Relaxed structures: KNbO3

Superlattices of KNbO3 and RbNbO3 were built with (110) interfaces. Each has n planes of K and then n of Rb, and n was varied. Each stands free: its atoms and lattice relaxed, so the two kinds of layer share one in-plane lattice. The two pure crystals are given unstrained, in the same structure.

RbNbO3 (P4mm), relaxed in PBE (Quantum ESPRESSO):
{"group": "P4mm", "cell": {"a": 3.847, "c": 5.737}, "sites": [["Nb", "1a", 0, 0, 0.0576], ["O", "1a", 0, 0, 0.3697], ["O", "2c", 0, 0.5, 0.9679], ["Rb", "1b", 0.5, 0.5, 0.5716]]}
